NaP2SbSe6 (C2)

NaP2SbSe6 was built from AgP2VSe6 (C2) by replacing V by Sb, then replacing Ag by Na.

The geometry is from r2SCAN+D3(BJ) (VASP, 500 eV cutoff) under symmetry constraints. Values from PBE+D3(BJ) (VASP) and the machine-learned potential MACE-MPA-0+D3(BJ) follow a separate relaxation.

Computing times, on virtual CPUs of a shared server
Method | k-points | One run
r2SCAN+D3(BJ) (VASP) | 4×4×4 | not given
r2SCAN+D3(BJ) (GPAW) | 4×4×4 | 6.8 min on 4 CPUs
PBE+D3(BJ) (VASP) | 4×4×4 | not given
r2SCAN+rVV10 (VASP) | 4×4×4 | not given
MACE-MPA-0+D3(BJ) | n/a | under 1 s on 1 CPU
One run is the wall time to compute the 10-atom cell from scratch, at fixed geometry with those k-points, plus any analysis of its bands, orbitals and charges, which differs between methods.

The formation energy's elemental references include orthorhombic P.

The crystal is monoclinic (C2). Its primitive cell in JSON:
{"lattice_angstrom": [[3.3307, -5.824, -0.0045], [3.3307, 5.824, -0.0045], [-2.1305, 0.0, 6.8329]], "species": ["P", "P", "Sb", "Se", "Se", "Se", "Se", "Se", "Se", "Na"], "fractional": [[0.0486, 0.0553, 0.1641], [0.9447, 0.9514, 0.8359], [0.3299, 0.6701, 0.0], [0.9205, 0.614, 0.7344], [0.386, 0.0795, 0.2656], [0.0885, 0.4018, 0.2625], [0.5982, 0.9115, 0.7375], [0.2252, 0.24, 0.7421], [0.76, 0.7748, 0.2579], [0.6651, 0.3349, 0.0]]}

Property | r2SCAN+D3(BJ) | PBE+D3(BJ) | MACE-MPA-0+D3(BJ)
Band gap (eV) | 1.43 | 1.14 | n/a
Formation energy (eV/atom) | −0.404 | −0.314 | −0.355
Volume per atom (Å³) | 26.50 | 25.97 | 25.72
Bulk modulus (GPa) | n/a | n/a | 25

In r2SCAN+D3(BJ) the gap is indirect; the valence edge is mainly Se p; the conduction edge is mainly Se p and Sb p.

At 0 K, MACE-MPA-0+D3(BJ) finds no imaginary vibration in a supercell of 80 atoms.